Relaxed structures from a DFT study of Ni on Al's site in Al2O3 (R-3c)

They can include metastable forms and reference structures, such as a clean host or a free molecule. Learned potentials proposed many of the starting structures, and made any amorphous part.

A periodic cell (Al31NiO48, charge -1, atomic moments summing to 2 μB), relaxed in r2SCAN:
80
Lattice="-4.7595 -8.2436 0 -9.5189 0 0 -4.7595 -2.7479 -8.6638" pbc="T T T"
Al -14.276 -8.245 -8.422
Al -9.512 -8.242 -8.422
Al -11.896 -4.129 -8.422
Al -7.142 -4.12 -8.422
O -13.381 -9.608 -7.583
O -8.52 -9.523 -7.618
O -11.161 -8.353 -7.583
O -15.902 -8.337 -7.582
O -13.544 -6.79 -7.584
O -8.781 -6.748 -7.584
O -10.969 -5.509 -7.584
O -6.219 -5.493 -7.582
O -13.501 -4.347 -7.617
O -8.8 -4.233 -7.583
O -11.168 -2.642 -7.583
O -6.528 -2.621 -7.618
Ni -4.756 -2.75 -6.767
Al -11.904 -6.88 -6.74
Al -7.126 -6.872 -6.74
Al -9.519 -2.739 -6.739
Al -16.683 -9.628 -6.268
Al -11.873 -9.638 -6.267
Al -14.271 -5.467 -6.267
Al -9.517 -5.497 -6.262
O -15.008 -9.729 -5.415
O -12.625 -8.138 -5.415
O -7.865 -8.127 -5.411
O -15.195 -6.869 -5.415
O -10.437 -6.866 -5.412
O -12.618 -5.614 -5.411
O -7.871 -5.611 -5.413
O -10.243 -4.017 -5.413
O -8.065 -2.753 -5.41
O -12.761 -2.733 -5.351
O -10.289 -9.69 -5.348
O -5.501 -4.07 -5.35
Al -14.276 -8.245 -4.582
Al -9.518 -8.24 -4.567
Al -11.892 -4.124 -4.567
Al -7.141 -4.128 -4.566
Al -11.899 -6.874 -4.095
Al -7.133 -6.871 -4.096
Al -9.518 -2.746 -4.096
Al -4.758 -2.749 -4.148
O -6.215 -8.245 -3.25
O -8.791 -6.978 -3.255
O -11.162 -5.384 -3.255
O -8.597 -4.128 -3.256
O -8.788 -1.263 -3.251
O -10.983 -8.23 -3.227
O -13.548 -6.982 -3.25
O -6.417 -5.4 -3.227
O -3.829 -4.12 -3.245
O -11.15 -2.86 -3.229
O -6.407 -2.866 -3.244
O -4.034 -1.259 -3.244
Al -9.516 -5.497 -2.407
Al -4.75 -5.492 -2.409
Al -7.136 -1.384 -2.409
Al -2.385 -1.373 -2.409
Al -14.276 -8.245 -1.919
Al -9.527 -8.248 -1.93
Al -11.894 -4.113 -1.931
Al -7.129 -4.13 -1.931
O -12.626 -8.36 -1.08
O -7.881 -8.355 -1.109
O -10.248 -6.757 -1.088
O -5.485 -6.76 -1.081
O -12.808 -5.485 -1.109
O -8.059 -5.501 -1.089
O -10.241 -4.234 -1.089
O -5.482 -4.235 -1.081
O -7.86 -2.653 -1.11
O -3.109 -2.636 -1.082
O -10.44 -1.374 -1.081
O -5.681 -1.379 -1.081
Al -11.9 -6.857 -0.24
Al -7.148 -6.88 -0.239
Al -9.502 -2.754 -0.241
Al -4.756 -2.749 -0.238

A periodic cell (Al31NiO48, charge +1), relaxed in r2SCAN:
80
Lattice="-4.7595 -8.2436 0 -9.5189 0 0 -4.7595 -2.7479 -8.6638" pbc="T T T"
Al -14.274 -8.252 -8.428
Al -9.531 -8.246 -8.421
Al -11.882 -4.119 -8.421
Al -7.133 -4.145 -8.42
O -13.342 -9.634 -7.585
O -15.938 -8.364 -7.588
O -11.17 -8.369 -7.577
O -13.542 -6.753 -7.587
O -8.788 -6.769 -7.578
O -10.974 -5.5 -7.579
O -6.205 -5.503 -7.577
O -8.782 -4.242 -7.578
O -11.17 -2.637 -7.577
O -8.605 -9.624 -7.546
O -13.538 -4.233 -7.543
O -6.399 -2.655 -7.544
Al -11.887 -6.877 -6.739
Al -7.139 -6.87 -6.739
Al -9.518 -2.762 -6.739
Ni -4.755 -2.756 -6.634
Al -16.642 -9.609 -6.267
Al -11.913 -9.622 -6.264
Al -14.267 -5.522 -6.265
Al -9.516 -5.503 -6.256
O -10.252 -9.752 -5.4
O -15.007 -9.735 -5.418
O -12.624 -8.142 -5.416
O -7.858 -8.139 -5.414
O -15.193 -6.875 -5.416
O -10.434 -6.881 -5.414
O -12.625 -5.62 -5.413
O -7.862 -5.609 -5.415
O -10.25 -4.019 -5.414
O -5.463 -4.014 -5.401
O -8.061 -2.752 -5.413
O -12.829 -2.737 -5.401
Al -14.274 -8.251 -4.568
Al -9.488 -8.224 -4.561
Al -11.885 -4.165 -4.561
Al -7.172 -4.12 -4.56
Al -11.897 -6.89 -4.09
Al -7.124 -6.873 -4.091
Al -9.526 -2.748 -4.091
Al -4.757 -2.754 -4.02
O -10.963 -8.269 -3.267
O -6.396 -5.376 -3.268
O -11.185 -2.867 -3.266
O -6.212 -8.247 -3.244
O -13.543 -6.991 -3.244
O -8.776 -6.986 -3.245
O -11.17 -5.402 -3.244
O -8.601 -4.121 -3.244
O -3.834 -4.139 -3.243
O -6.415 -2.865 -3.241
O -8.79 -1.271 -3.245
O -4.017 -1.266 -3.241
Al -9.516 -5.503 -2.412
Al -4.757 -5.512 -2.402
Al -7.143 -1.376 -2.402
Al -2.367 -1.378 -2.402
Al -14.275 -8.251 -1.92
Al -9.504 -8.254 -1.914
Al -11.902 -4.137 -1.913
Al -7.138 -4.12 -1.914
O -12.624 -8.362 -1.078
O -7.852 -8.362 -1.066
O -10.236 -6.77 -1.086
O -5.485 -6.767 -1.078
O -12.821 -5.515 -1.067
O -8.058 -5.496 -1.086
O -10.249 -4.245 -1.087
O -5.487 -4.24 -1.083
O -7.873 -2.634 -1.067
O -3.104 -2.646 -1.082
O -10.437 -1.381 -1.078
O -5.676 -1.38 -1.082
Al -11.88 -6.888 -0.259
Al -7.132 -6.861 -0.259
Al -9.532 -2.762 -0.26
Al -4.755 -2.756 -0.239

A periodic cell (Al31NiO48, charge -3), relaxed in r2SCAN:
80
Lattice="-4.7595 -8.2436 0 -9.5189 0 0 -4.7595 -2.7479 -8.6638" pbc="T T T"
Al -9.539 -8.34 -8.361
Al -14.239 -8.227 -8.416
Al -7.164 -4.163 -8.429
Al -11.9 -4.11 -8.394
Ni -9.635 -10.665 -7.665
O -13.404 -9.595 -7.584
O -8.307 -9.415 -7.586
O -15.818 -8.297 -7.581
O -11.236 -8.304 -7.582
O -13.542 -6.781 -7.583
O -8.79 -6.772 -7.571
O -10.971 -5.511 -7.569
O -6.227 -5.501 -7.581
O -13.479 -4.382 -7.623
O -8.818 -4.262 -7.579
O -11.116 -2.653 -7.573
O -6.705 -2.682 -7.595
Al -11.938 -6.859 -6.719
Al -7.106 -6.896 -6.735
Al -9.485 -2.735 -6.73
Al -11.788 -9.659 -6.259
Al -9.515 -5.504 -6.26
Al -14.278 -5.353 -6.267
Al -16.686 -9.683 -6.219
O -14.995 -9.728 -5.392
O -12.621 -8.137 -5.395
O -7.84 -8.119 -5.392
O -10.433 -6.857 -5.397
O -15.179 -6.844 -5.401
O -12.615 -5.608 -5.399
O -7.873 -5.609 -5.412
O -10.228 -4.022 -5.398
O -8.069 -2.744 -5.392
O -10.304 -9.634 -5.276
O -5.526 -4.079 -5.305
O -12.703 -2.737 -5.288
Al -9.503 -8.234 -4.553
Al -11.885 -4.121 -4.551
Al -7.132 -4.12 -4.561
Al -14.268 -8.231 -4.548
Al -4.75 -2.742 -4.3
Al -11.896 -6.877 -4.086
Al -7.115 -6.865 -4.096
Al -9.506 -2.733 -4.083
O -6.211 -8.253 -3.257
O -8.778 -6.967 -3.255
O -10.972 -8.207 -3.198
O -13.537 -6.975 -3.242
O -11.151 -5.388 -3.248
O -6.437 -5.381 -3.238
O -8.602 -4.124 -3.25
O -3.822 -4.12 -3.241
O -11.128 -2.873 -3.205
O -6.405 -2.858 -3.24
O -8.78 -1.255 -3.228
O -4.024 -1.257 -3.243
Al -9.507 -5.495 -2.397
Al -4.758 -5.474 -2.418
Al -7.12 -1.384 -2.407
Al -2.381 -1.376 -2.424
Al -9.519 -8.264 -1.934
Al -11.901 -4.119 -1.927
Al -7.118 -4.122 -1.936
Al -14.271 -8.225 -1.799
O -5.582 -6.686 -1.225
O -12.553 -8.35 -1.095
O -7.883 -8.365 -1.124
O -10.219 -6.756 -1.094
O -12.805 -5.498 -1.117
O -8.062 -5.491 -1.091
O -10.237 -4.233 -1.091
O -5.486 -4.234 -1.077
O -7.856 -2.653 -1.115
O -3.124 -2.654 -1.073
O -10.464 -1.423 -1.108
O -5.664 -1.392 -1.074
Al -7.151 -6.891 -0.224
Al -11.835 -6.828 -0.226
Al -9.488 -2.755 -0.219
Al -4.773 -2.781 -0.226

A periodic cell (Al31NiO48, charge -2, atomic moments summing to 1 μB), relaxed in r2SCAN:
80
Lattice="-4.7595 -8.2436 0 -9.5189 0 0 -4.7595 -2.7479 -8.6638" pbc="T T T"
Al -14.265 -8.228 -8.422
Al -9.505 -8.24 -8.418
Al -11.893 -4.115 -8.419
Al -7.15 -4.123 -8.421
O -13.407 -9.583 -7.583
O -8.436 -9.421 -7.626
O -15.864 -8.31 -7.586
O -11.161 -8.348 -7.587
O -13.534 -6.788 -7.588
O -8.774 -6.732 -7.586
O -10.966 -5.508 -7.587
O -6.219 -5.489 -7.585
O -13.476 -4.383 -7.638
O -8.816 -4.233 -7.586
O -11.156 -2.636 -7.584
O -6.655 -2.625 -7.622
Ni -4.763 -2.706 -7.043
Al -11.908 -6.876 -6.741
Al -7.111 -6.877 -6.74
Al -9.513 -2.723 -6.738
Al -16.714 -9.656 -6.257
Al -11.846 -9.654 -6.268
Al -9.513 -5.492 -6.264
Al -14.271 -5.404 -6.265
O -15.005 -9.724 -5.41
O -10.284 -9.668 -5.357
O -12.619 -8.137 -5.415
O -7.854 -8.116 -5.407
O -15.185 -6.857 -5.414
O -10.432 -6.862 -5.416
O -12.61 -5.612 -5.41
O -7.871 -5.606 -5.411
O -10.232 -4.016 -5.408
O -8.07 -2.747 -5.401
O -5.511 -4.112 -5.283
O -12.696 -2.723 -5.277
Al -14.274 -8.237 -4.588
Al -9.513 -8.244 -4.575
Al -11.881 -4.124 -4.557
Al -7.136 -4.123 -4.56
Al -4.744 -2.754 -4.253
Al -11.896 -6.87 -4.101
Al -7.127 -6.867 -4.099
Al -9.512 -2.738 -4.095
O -6.209 -8.241 -3.25
O -8.79 -6.97 -3.264
O -11.151 -5.383 -3.259
O -8.594 -4.126 -3.255
O -4.038 -1.254 -3.253
O -10.985 -8.22 -3.225
O -13.544 -6.976 -3.25
O -6.424 -5.411 -3.201
O -3.818 -4.115 -3.24
O -11.121 -2.857 -3.198
O -6.4 -2.861 -3.25
O -8.783 -1.252 -3.247
Al -9.51 -5.494 -2.406
Al -4.741 -5.48 -2.413
Al -7.128 -1.386 -2.414
Al -2.391 -1.367 -2.418
Al -14.272 -8.237 -1.904
Al -9.528 -8.247 -1.946
Al -11.89 -4.101 -1.936
Al -7.12 -4.125 -1.938
O -12.614 -8.347 -1.08
O -7.89 -8.35 -1.134
O -10.241 -6.751 -1.098
O -5.483 -6.752 -1.075
O -12.797 -5.472 -1.128
O -8.056 -5.496 -1.09
O -10.234 -4.228 -1.093
O -5.478 -4.23 -1.079
O -7.855 -2.651 -1.126
O -3.11 -2.628 -1.081
O -10.443 -1.367 -1.078
O -5.679 -1.374 -1.083
Al -7.162 -6.886 -0.235
Al -11.88 -6.829 -0.235
Al -9.493 -2.751 -0.238
Al -4.759 -2.745 -0.238

A periodic cell (Al31NiO48, atomic moments summing to 1 μB), relaxed in r2SCAN:
80
Lattice="-4.7595 -8.2436 0 -9.5189 0 0 -4.7595 -2.7479 -8.6638" pbc="T T T"
Al -9.53 -8.251 -8.425
Al -14.284 -8.241 -8.431
Al -11.892 -4.116 -8.427
Al -7.148 -4.124 -8.427
O -13.384 -9.606 -7.589
O -8.581 -9.601 -7.576
O -15.934 -8.356 -7.589
O -11.174 -8.355 -7.589
O -8.791 -6.762 -7.587
O -13.548 -6.749 -7.592
O -10.98 -5.499 -7.588
O -6.217 -5.493 -7.586
O -13.537 -4.243 -7.576
O -8.802 -4.239 -7.589
O -11.17 -2.64 -7.582
O -6.506 -2.626 -7.611
Al -11.896 -6.874 -6.746
Al -7.137 -6.872 -6.748
Ni -4.759 -2.751 -6.688
Al -9.52 -2.749 -6.744
Al -16.665 -9.633 -6.253
Al -11.901 -9.634 -6.294
Al -14.269 -5.494 -6.272
Al -9.516 -5.498 -6.265
O -15.004 -9.731 -5.418
O -10.248 -9.738 -5.428
O -12.621 -8.143 -5.427
O -7.859 -8.131 -5.421
O -15.191 -6.868 -5.425
O -10.435 -6.876 -5.423
O -12.622 -5.613 -5.418
O -7.863 -5.605 -5.423
O -10.237 -4.018 -5.413
O -5.474 -4.022 -5.405
O -8.061 -2.747 -5.419
O -12.756 -2.732 -5.329
Al -14.273 -8.247 -4.583
Al -9.499 -8.235 -4.579
Al -11.878 -4.142 -4.562
Al -7.152 -4.115 -4.575
Al -11.897 -6.881 -4.102
Al -7.129 -6.869 -4.1
Al -4.731 -2.757 -4.09
Al -9.52 -2.745 -4.094
O -10.972 -8.259 -3.272
O -6.213 -8.245 -3.257
O -13.544 -6.987 -3.254
O -8.785 -6.979 -3.262
O -11.165 -5.397 -3.253
O -6.402 -5.381 -3.264
O -8.594 -4.121 -3.252
O -6.401 -2.863 -3.259
O -8.786 -1.265 -3.253
O -4.031 -1.261 -3.254
O -3.831 -4.136 -3.24
O -11.154 -2.868 -3.229
Al -9.515 -5.5 -2.415
Al -4.755 -5.504 -2.408
Al -7.138 -1.381 -2.415
Al -2.378 -1.374 -2.413
Al -9.521 -8.25 -1.935
Al -14.277 -8.247 -1.926
Al -11.899 -4.126 -1.921
Al -7.136 -4.123 -1.927
O -12.625 -8.358 -1.089
O -7.879 -8.359 -1.108
O -10.25 -6.765 -1.097
O -5.488 -6.761 -1.089
O -12.82 -5.503 -1.082
O -8.061 -5.499 -1.094
O -10.248 -4.24 -1.085
O -5.489 -4.237 -1.088
O -7.872 -2.637 -1.088
O -3.11 -2.64 -1.085
O -10.443 -1.37 -1.085
O -5.684 -1.378 -1.091
Al -7.148 -6.883 -0.256
Al -9.53 -2.746 -0.257
Al -11.894 -6.877 -0.248
Al -4.761 -2.752 -0.247

A periodic cell (Al31NiO48, atomic moments summing to 2.9 μB), relaxed in r2SCAN:
80
Lattice="-4.7595 -8.2436 0 -9.5189 0 0 -4.7595 -2.7479 -8.6638" pbc="T T T"
Al -14.276 -8.245 -8.422
Al -9.526 -8.229 -8.429
Al -11.878 -4.123 -8.429
Al -7.145 -4.141 -8.43
O -13.361 -9.614 -7.581
O -8.567 -9.561 -7.599
O -15.918 -8.351 -7.582
O -11.167 -8.359 -7.579
O -13.547 -6.769 -7.582
O -8.784 -6.754 -7.585
O -10.97 -5.503 -7.585
O -6.213 -5.496 -7.579
O -13.51 -4.288 -7.595
O -8.794 -4.234 -7.585
O -11.169 -2.636 -7.58
O -6.468 -2.644 -7.599
Ni -4.759 -2.75 -6.784
Al -11.898 -6.871 -6.74
Al -7.135 -6.872 -6.74
Al -9.517 -2.747 -6.741
Al -16.658 -9.623 -6.258
Al -11.892 -9.616 -6.256
Al -14.279 -5.494 -6.256
Al -9.516 -5.497 -6.259
O -15.003 -9.73 -5.415
O -10.279 -9.708 -5.367
O -12.627 -8.132 -5.415
O -7.865 -8.134 -5.419
O -15.198 -6.874 -5.415
O -10.438 -6.868 -5.415
O -12.625 -5.609 -5.418
O -7.868 -5.609 -5.415
O -5.487 -4.051 -5.368
O -10.243 -4.013 -5.416
O -12.785 -2.731 -5.372
O -8.057 -2.749 -5.421
Al -14.276 -8.245 -4.575
Al -9.511 -8.235 -4.569
Al -11.891 -4.132 -4.57
Al -7.148 -4.124 -4.569
Al -11.898 -6.874 -4.093
Al -7.133 -6.871 -4.093
Al -9.519 -2.746 -4.093
Al -4.759 -2.749 -4.109
O -8.786 -6.98 -3.252
O -11.167 -5.388 -3.252
O -8.598 -4.122 -3.253
O -8.786 -1.264 -3.25
O -10.978 -8.24 -3.241
O -6.215 -8.246 -3.249
O -13.549 -6.982 -3.249
O -6.412 -5.391 -3.242
O -3.833 -4.122 -3.246
O -11.162 -2.862 -3.242
O -6.408 -2.864 -3.245
O -4.03 -1.263 -3.246
Al -9.517 -5.497 -2.411
Al -4.755 -5.496 -2.411
Al -7.137 -1.378 -2.411
Al -2.379 -1.375 -2.411
Al -14.277 -8.245 -1.923
Al -9.517 -8.248 -1.928
Al -11.898 -4.121 -1.928
Al -7.134 -4.122 -1.928
O -12.627 -8.355 -1.078
O -7.867 -8.354 -1.091
O -10.241 -6.76 -1.087
O -5.487 -6.762 -1.078
O -12.816 -5.497 -1.092
O -8.06 -5.493 -1.087
O -10.248 -4.238 -1.087
O -5.486 -4.234 -1.083
O -7.866 -2.64 -1.091
O -3.107 -2.639 -1.084
O -10.436 -1.375 -1.078
O -5.678 -1.375 -1.083
Al -11.886 -6.865 -0.25
Al -7.147 -6.864 -0.25
Al -9.517 -2.761 -0.249
Al -4.757 -2.749 -0.243

A periodic cell (Al31NiO48, net moment 1 μB), relaxed in HSE06:
80
Lattice="-4.7595 -8.2436 0 -9.5189 0 0 -4.7595 -2.7479 -8.6638" pbc="T T T"
Al -9.526 -8.25 -8.425
Al -14.284 -8.24 -8.43
Al -11.891 -4.119 -8.428
Al -7.152 -4.121 -8.427
O -13.386 -9.606 -7.591
O -8.582 -9.61 -7.574
O -15.932 -8.356 -7.589
O -11.172 -8.357 -7.59
O -8.792 -6.761 -7.585
O -13.547 -6.748 -7.593
O -10.979 -5.5 -7.586
O -6.215 -5.49 -7.587
O -13.54 -4.237 -7.575
O -8.804 -4.239 -7.588
O -11.175 -2.639 -7.58
O -6.509 -2.624 -7.615
Al -11.897 -6.876 -6.747
Al -7.136 -6.873 -6.748
Ni -4.761 -2.753 -6.691
Al -9.521 -2.747 -6.744
Al -11.909 -9.632 -6.296
Al -14.267 -5.501 -6.272
Al -9.516 -5.497 -6.264
Al -16.659 -9.629 -6.25
O -15 -9.734 -5.415
O -10.241 -9.748 -5.44
O -12.621 -8.14 -5.425
O -7.864 -8.13 -5.42
O -15.194 -6.87 -5.423
O -10.436 -6.876 -5.424
O -12.62 -5.613 -5.418
O -7.86 -5.607 -5.424
O -10.238 -4.017 -5.414
O -5.469 -4.015 -5.416
O -8.06 -2.751 -5.419
O -12.761 -2.734 -5.338
Al -14.272 -8.247 -4.582
Al -9.504 -8.236 -4.579
Al -11.878 -4.137 -4.562
Al -7.148 -4.118 -4.574
Al -11.896 -6.879 -4.101
Al -7.13 -6.869 -4.099
Al -4.728 -2.757 -4.083
Al -9.518 -2.746 -4.093
O -10.971 -8.256 -3.269
O -6.212 -8.245 -3.256
O -13.544 -6.987 -3.254
O -8.786 -6.98 -3.263
O -11.165 -5.392 -3.254
O -6.403 -5.381 -3.262
O -8.59 -4.123 -3.253
O -6.4 -2.862 -3.259
O -8.787 -1.263 -3.251
O -4.032 -1.258 -3.254
O -3.829 -4.136 -3.239
O -11.152 -2.869 -3.228
Al -9.515 -5.501 -2.415
Al -4.756 -5.505 -2.408
Al -7.137 -1.38 -2.416
Al -2.377 -1.376 -2.413
Al -14.277 -8.246 -1.927
Al -9.522 -8.249 -1.935
Al -11.899 -4.125 -1.92
Al -7.136 -4.124 -1.928
O -12.624 -8.359 -1.085
O -7.879 -8.362 -1.111
O -10.251 -6.763 -1.098
O -5.489 -6.761 -1.088
O -12.822 -5.503 -1.083
O -8.063 -5.498 -1.094
O -10.247 -4.242 -1.086
O -5.489 -4.239 -1.086
O -7.871 -2.636 -1.088
O -3.111 -2.64 -1.084
O -10.443 -1.371 -1.083
O -5.685 -1.378 -1.091
Al -7.152 -6.883 -0.257
Al -9.529 -2.749 -0.257
Al -11.893 -6.874 -0.247
Al -4.762 -2.753 -0.245

A periodic cell (Al31NiO48, charge -1, net moment 2 μB), relaxed in HSE06:
80
Lattice="-4.7595 -8.2436 0 -9.5189 0 0 -4.7595 -2.7479 -8.6638" pbc="T T T"
Al -14.276 -8.245 -8.422
Al -9.512 -8.242 -8.422
Al -11.896 -4.129 -8.422
Al -7.142 -4.12 -8.422
O -13.381 -9.608 -7.583
O -8.52 -9.523 -7.618
O -11.161 -8.353 -7.583
O -15.902 -8.337 -7.582
O -13.544 -6.79 -7.584
O -8.781 -6.748 -7.584
O -10.969 -5.509 -7.584
O -6.219 -5.493 -7.582
O -13.501 -4.347 -7.617
O -8.8 -4.233 -7.583
O -11.168 -2.642 -7.583
O -6.528 -2.621 -7.618
Ni -4.756 -2.75 -6.767
Al -11.904 -6.88 -6.74
Al -7.126 -6.872 -6.74
Al -9.519 -2.739 -6.739
Al -16.683 -9.628 -6.268
Al -11.873 -9.638 -6.267
Al -14.271 -5.467 -6.267
Al -9.517 -5.497 -6.262
O -15.008 -9.729 -5.415
O -12.625 -8.138 -5.415
O -7.865 -8.127 -5.411
O -15.195 -6.869 -5.415
O -10.437 -6.866 -5.412
O -12.618 -5.614 -5.411
O -7.871 -5.611 -5.413
O -10.243 -4.017 -5.413
O -8.065 -2.753 -5.41
O -12.761 -2.733 -5.351
O -10.289 -9.69 -5.348
O -5.501 -4.07 -5.35
Al -14.276 -8.245 -4.582
Al -9.518 -8.24 -4.567
Al -11.892 -4.124 -4.567
Al -7.141 -4.128 -4.566
Al -11.899 -6.874 -4.095
Al -7.133 -6.871 -4.096
Al -9.518 -2.746 -4.096
Al -4.758 -2.749 -4.148
O -6.215 -8.245 -3.25
O -8.791 -6.978 -3.255
O -11.162 -5.384 -3.255
O -8.597 -4.128 -3.256
O -8.788 -1.263 -3.251
O -10.983 -8.23 -3.227
O -13.548 -6.982 -3.25
O -6.417 -5.4 -3.227
O -3.829 -4.12 -3.245
O -11.15 -2.86 -3.229
O -6.407 -2.866 -3.244
O -4.034 -1.259 -3.244
Al -9.516 -5.497 -2.407
Al -4.75 -5.492 -2.409
Al -7.136 -1.384 -2.409
Al -2.385 -1.373 -2.409
Al -14.276 -8.245 -1.919
Al -9.527 -8.248 -1.93
Al -11.894 -4.113 -1.931
Al -7.129 -4.13 -1.931
O -12.626 -8.36 -1.08
O -7.881 -8.355 -1.109
O -10.248 -6.757 -1.088
O -5.485 -6.76 -1.081
O -12.808 -5.485 -1.109
O -8.059 -5.501 -1.089
O -10.241 -4.234 -1.089
O -5.482 -4.235 -1.081
O -7.86 -2.653 -1.11
O -3.109 -2.636 -1.082
O -10.44 -1.374 -1.081
O -5.681 -1.379 -1.081
Al -11.9 -6.857 -0.24
Al -7.148 -6.88 -0.239
Al -9.502 -2.754 -0.241
Al -4.756 -2.749 -0.238

A periodic cell (Al31NiO48, charge -2, net moment 1 μB), relaxed in HSE06:
80
Lattice="-4.7595 -8.2436 0 -9.5189 0 0 -4.7595 -2.7479 -8.6638" pbc="T T T"
Al -14.265 -8.228 -8.422
Al -9.505 -8.24 -8.418
Al -11.893 -4.115 -8.419
Al -7.15 -4.123 -8.421
O -13.407 -9.583 -7.583
O -8.436 -9.421 -7.626
O -15.864 -8.31 -7.586
O -11.161 -8.348 -7.587
O -13.534 -6.788 -7.588
O -8.774 -6.732 -7.586
O -10.966 -5.508 -7.587
O -6.219 -5.489 -7.585
O -13.476 -4.383 -7.638
O -8.816 -4.233 -7.586
O -11.156 -2.636 -7.584
O -6.655 -2.625 -7.622
Ni -4.763 -2.706 -7.043
Al -11.908 -6.876 -6.741
Al -7.111 -6.877 -6.74
Al -9.513 -2.723 -6.738
Al -16.714 -9.656 -6.257
Al -11.846 -9.654 -6.268
Al -9.513 -5.492 -6.264
Al -14.271 -5.404 -6.265
O -15.005 -9.724 -5.41
O -10.284 -9.668 -5.357
O -12.619 -8.137 -5.415
O -7.854 -8.116 -5.407
O -15.185 -6.857 -5.414
O -10.432 -6.862 -5.416
O -12.61 -5.612 -5.41
O -7.871 -5.606 -5.411
O -10.232 -4.016 -5.408
O -8.07 -2.747 -5.401
O -5.511 -4.112 -5.283
O -12.696 -2.723 -5.277
Al -14.274 -8.237 -4.588
Al -9.513 -8.244 -4.575
Al -11.881 -4.124 -4.557
Al -7.136 -4.123 -4.56
Al -4.744 -2.754 -4.253
Al -11.896 -6.87 -4.101
Al -7.127 -6.867 -4.099
Al -9.512 -2.738 -4.095
O -6.209 -8.241 -3.25
O -8.79 -6.97 -3.264
O -11.151 -5.383 -3.259
O -8.594 -4.126 -3.255
O -4.038 -1.254 -3.253
O -10.985 -8.22 -3.225
O -13.544 -6.976 -3.25
O -6.424 -5.411 -3.201
O -3.818 -4.115 -3.24
O -11.121 -2.857 -3.198
O -6.4 -2.861 -3.25
O -8.783 -1.252 -3.247
Al -9.51 -5.494 -2.406
Al -4.741 -5.48 -2.413
Al -7.128 -1.386 -2.414
Al -2.391 -1.367 -2.418
Al -14.272 -8.237 -1.904
Al -9.528 -8.247 -1.946
Al -11.89 -4.101 -1.936
Al -7.12 -4.125 -1.938
O -12.614 -8.347 -1.08
O -7.89 -8.35 -1.134
O -10.241 -6.751 -1.098
O -5.483 -6.752 -1.075
O -12.797 -5.472 -1.128
O -8.056 -5.496 -1.09
O -10.234 -4.228 -1.093
O -5.478 -4.23 -1.079
O -7.855 -2.651 -1.126
O -3.11 -2.628 -1.081
O -10.443 -1.367 -1.078
O -5.679 -1.374 -1.083
Al -7.162 -6.886 -0.235
Al -11.88 -6.829 -0.235
Al -9.493 -2.751 -0.238
Al -4.759 -2.745 -0.238

A periodic cell (Al31NiO48, charge -3), relaxed in HSE06:
80
Lattice="-4.7595 -8.2436 0 -9.5189 0 0 -4.7595 -2.7479 -8.6638" pbc="T T T"
Al -9.537 -8.343 -8.358
Al -14.24 -8.225 -8.415
Al -7.162 -4.159 -8.428
Al -11.904 -4.112 -8.392
Ni -9.639 -10.65 -7.652
O -13.404 -9.59 -7.584
O -8.31 -9.421 -7.587
O -15.815 -8.296 -7.579
O -11.235 -8.305 -7.583
O -13.542 -6.784 -7.581
O -8.791 -6.772 -7.573
O -10.969 -5.511 -7.573
O -6.225 -5.5 -7.582
O -13.481 -4.383 -7.622
O -8.817 -4.264 -7.581
O -11.115 -2.656 -7.572
O -6.696 -2.68 -7.599
Al -11.938 -6.857 -6.721
Al -7.106 -6.896 -6.737
Al -9.482 -2.734 -6.734
Al -11.784 -9.659 -6.261
Al -9.515 -5.505 -6.261
Al -14.279 -5.352 -6.266
Al -16.688 -9.688 -6.219
O -14.994 -9.73 -5.394
O -12.618 -8.136 -5.397
O -7.841 -8.122 -5.395
O -10.436 -6.857 -5.397
O -15.182 -6.847 -5.401
O -12.616 -5.606 -5.4
O -7.874 -5.611 -5.415
O -10.226 -4.02 -5.401
O -8.067 -2.743 -5.394
O -10.305 -9.63 -5.267
O -5.526 -4.077 -5.302
O -12.705 -2.741 -5.284
Al -14.267 -8.231 -4.552
Al -7.133 -4.124 -4.561
Al -9.502 -8.229 -4.549
Al -11.88 -4.122 -4.549
Al -4.751 -2.741 -4.299
Al -11.898 -6.874 -4.087
Al -7.12 -6.865 -4.099
Al -9.506 -2.735 -4.085
O -6.21 -8.25 -3.26
O -8.779 -6.965 -3.251
O -10.975 -8.205 -3.195
O -13.539 -6.976 -3.242
O -11.15 -5.389 -3.246
O -6.438 -5.382 -3.236
O -8.601 -4.124 -3.249
O -3.819 -4.117 -3.243
O -11.127 -2.872 -3.201
O -6.408 -2.862 -3.241
O -8.78 -1.254 -3.231
O -4.026 -1.254 -3.243
Al -9.507 -5.492 -2.394
Al -4.756 -5.471 -2.419
Al -7.121 -1.385 -2.407
Al -2.381 -1.373 -2.427
Al -9.52 -8.265 -1.933
Al -11.902 -4.123 -1.927
Al -7.12 -4.122 -1.935
Al -14.273 -8.228 -1.81
O -5.577 -6.691 -1.226
O -12.564 -8.351 -1.093
O -7.884 -8.368 -1.129
O -10.221 -6.756 -1.094
O -12.808 -5.501 -1.118
O -8.06 -5.496 -1.089
O -10.236 -4.229 -1.09
O -5.487 -4.236 -1.077
O -7.854 -2.652 -1.119
O -3.118 -2.651 -1.072
O -10.462 -1.417 -1.106
O -5.669 -1.392 -1.071
Al -7.152 -6.898 -0.222
Al -11.835 -6.827 -0.222
Al -9.483 -2.754 -0.216
Al -4.771 -2.783 -0.229
